Orthorhombic Al4SnSiO10 from first principles

Al4SnSiO10 was built from Al2SiO5 (P-1) by relaxing it anew from a structure of space group Cmcm, then replacing 50% of the Si by Sn in an ordered pattern.

PBEsol: plane-wave DFT (our DFT code), gave the structure
HSE06@PBE: hybrid DFT (GPAW), at the PBEsol geometry
MACE-MPA-0: machine-learned potential, relaxed for itself

Computing times, on virtual CPUs of a shared Intel Xeon (Granite Rapids) server
Method | k-points | One run
PBEsol (our DFT code) | 8×8×3 | 98 s on 1 CPU
r2SCAN (our DFT code) | 8×8×3 | 1.7 min on 1 CPU
HSE06@PBE (GPAW) | 4×4×2 | not given
MACE-MPA-0 | n/a | under 1 s on 1 CPU
One run is the wall time to compute the 16-atom cell from scratch, at fixed geometry with those k-points, plus any analysis of its bands, orbitals and charges, which differs between methods.

Property | Method and value
Band gap (eV) | PBEsol gives 3.72, HSE06@PBE gives 5.53
Formation energy (eV/atom) | PBEsol gives −2.702, MACE-MPA-0 gives −2.789
Volume per atom (Å³) | PBEsol gives 10.15, MACE-MPA-0 gives 10.39
Bulk modulus (GPa) | PBEsol gives 197, MACE-MPA-0 gives 195
Harmonic-mean electron mass (m_e) | PBEsol gives 0.534

In PBEsol the gap is direct; the valence edge is mainly O p; the conduction edge is mainly Sn s, O s and O p.

At 0 K, PBEsol finds no imaginary vibration at the zone centre. Its PBEsol energy of mixing from Al2SiO5 and Al2SnO5 in the Cmcm structure is +15 meV/atom.

The crystal is orthorhombic (Amm2). Its primitive cell in POSCAR format:
Al4SnSiO10
1.0
1.7908 -4.6996 0
1.7908 4.6996 0
0 0 9.6471
O Al Sn Si
10 4 1 1
Direct
0.6935 0.3065 0.5567
0.3128 0.6872 0.4015
0.3128 0.6872 0.0985
0.6935 0.3065 0.9433
0.9565 0.0435 0.5987
0.0544 0.9456 0.3732
0.2194 0.7806 0.75
0.7403 0.2597 0.25
0.9565 0.0435 0.9013
0.0544 0.9456 0.1268
0.8642 0.1358 0.4243
0.1383 0.8617 0.5436
0.8642 0.1358 0.0757
0.1383 0.8617 0.9564
0.8169 0.1831 0.75
0.1841 0.8159 0.25